Relaxed structures: AlP

In AlP, a fraction x of the P atoms was replaced by As. Every composition used one cell of 8 atoms with 4 of these sites, and the atoms and the lattice relaxed.

AlP (F-43m), relaxed in revPBE+D3(BJ) (SIESTA):
{"group": "F-43m", "cell": {"a": 5.426}, "sites": [["Al", "4a", 0, 0, 0], ["P", "4d", 0.25, 0.25, 0.75]]}

Al2AsP (P-4m2), relaxed in revPBE+D3(BJ) (SIESTA):
{"group": "P-4m2", "cell": {"a": 3.919, "c": 5.544}, "sites": [["Al", "2g", 0, 0.5, 0.2599], ["As", "1b", 0.5, 0.5, 0], ["P", "1d", 0, 0, 0.5]]}

AlAs (F-43m), relaxed in revPBE+D3(BJ) (SIESTA):
{"group": "F-43m", "cell": {"a": 5.665}, "sites": [["Al", "4a", 0, 0, 0], ["As", "4d", 0.25, 0.25, 0.75]]}
